Relaxed structures: Ag5Cu

In Ag5Cu, every Ag atom was replaced by Zn, Pd or Cd. Each began in the structure of Ag5Cu, and the atoms and the lattice relaxed within its symmetry.

Ag5Cu (P4/mmm), relaxed in PBEsol (VASP):
{"group": "P4/mmm", "cell": {"a": 2.851, "c": 11.642}, "sites": [["Ag", "1d", 0.5, 0.5, 0.5], ["Ag", "2g", 0, 0, 0.3249], ["Ag", "2h", 0.5, 0.5, 0.1494], ["Cu", "1a", 0, 0, 0]]}

Ag5Cu (P4/mmm), relaxed in TM (VASP):
{"group": "P4/mmm", "cell": {"a": 2.86, "c": 11.648}, "sites": [["Ag", "1d", 0.5, 0.5, 0.5], ["Ag", "2g", 0, 0, 0.3246], ["Ag", "2h", 0.5, 0.5, 0.149], ["Cu", "1a", 0, 0, 0]]}

Ag5Cu (P4/mmm), relaxed in AM05 (SIESTA):
{"group": "P4/mmm", "cell": {"a": 2.859, "c": 11.675}, "sites": [["Ag", "1d", 0.5, 0.5, 0.5], ["Ag", "2g", 0, 0, 0.3243], ["Ag", "2h", 0.5, 0.5, 0.149], ["Cu", "1a", 0, 0, 0]]}

Zn5Cu (P4/mmm), relaxed in r2SCAN (VASP):
{"group": "P4/mmm", "cell": {"a": 2.697, "c": 11.26}, "sites": [["Cu", "1a", 0, 0, 0], ["Zn", "1d", 0.5, 0.5, 0.5], ["Zn", "2g", 0, 0, 0.3281], ["Zn", "2h", 0.5, 0.5, 0.1553]]}

Zn5Cu (P4/mmm), relaxed in TM (VASP):
{"group": "P4/mmm", "cell": {"a": 2.675, "c": 11.185}, "sites": [["Cu", "1a", 0, 0, 0], ["Zn", "1d", 0.5, 0.5, 0.5], ["Zn", "2g", 0, 0, 0.3273], ["Zn", "2h", 0.5, 0.5, 0.1549]]}

Pd5Cu (P4/mmm), relaxed in PBEsol (VASP):
{"group": "P4/mmm", "cell": {"a": 2.732, "c": 11.274}, "sites": [["Cu", "1a", 0, 0, 0], ["Pd", "1d", 0.5, 0.5, 0.5], ["Pd", "2g", 0, 0, 0.3277], ["Pd", "2h", 0.5, 0.5, 0.1542]]}

Pd5Cu (P4/mmm), relaxed in TM (VASP):
{"group": "P4/mmm", "cell": {"a": 2.742, "c": 11.304}, "sites": [["Cu", "1a", 0, 0, 0], ["Pd", "1d", 0.5, 0.5, 0.5], ["Pd", "2g", 0, 0, 0.3273], ["Pd", "2h", 0.5, 0.5, 0.1534]]}

Cd5Cu (P4/mmm), relaxed in PBEsol (VASP):
{"group": "P4/mmm", "cell": {"a": 3.073, "c": 12.164}, "sites": [["Cd", "1d", 0.5, 0.5, 0.5], ["Cd", "2g", 0, 0, 0.3188], ["Cd", "2h", 0.5, 0.5, 0.137], ["Cu", "1a", 0, 0, 0]]}

Cd5Cu (P4/mmm), relaxed in TM (VASP):
{"group": "P4/mmm", "cell": {"a": 3.071, "c": 12.04}, "sites": [["Cd", "1d", 0.5, 0.5, 0.5], ["Cd", "2g", 0, 0, 0.3189], ["Cd", "2h", 0.5, 0.5, 0.1377], ["Cu", "1a", 0, 0, 0]]}

Cd5Cu (P4/mmm), relaxed in AM05 (SIESTA):
{"group": "P4/mmm", "cell": {"a": 3.064, "c": 12.041}, "sites": [["Cd", "1d", 0.5, 0.5, 0.5], ["Cd", "2g", 0, 0, 0.3186], ["Cd", "2h", 0.5, 0.5, 0.1377], ["Cu", "1a", 0, 0, 0]]}

Zn5Cu (P4/mmm), held on the lattice of Ag5Cu, relaxed in PBEsol (VASP):
{"group": "P4/mmm", "cell": {"a": 2.851, "c": 11.642}, "sites": [["Cu", "1a", 0, 0, 0], ["Zn", "1d", 0.5, 0.5, 0.5], ["Zn", "2g", 0, 0, 0.324], ["Zn", "2h", 0.5, 0.5, 0.1478]]}

Zn5Cu (P4/mmm), held on the lattice of Ag5Cu, relaxed in r2SCAN (VASP):
{"group": "P4/mmm", "cell": {"a": 2.889, "c": 11.751}, "sites": [["Cu", "1a", 0, 0, 0], ["Zn", "1d", 0.5, 0.5, 0.5], ["Zn", "2g", 0, 0, 0.3252], ["Zn", "2h", 0.5, 0.5, 0.1475]]}
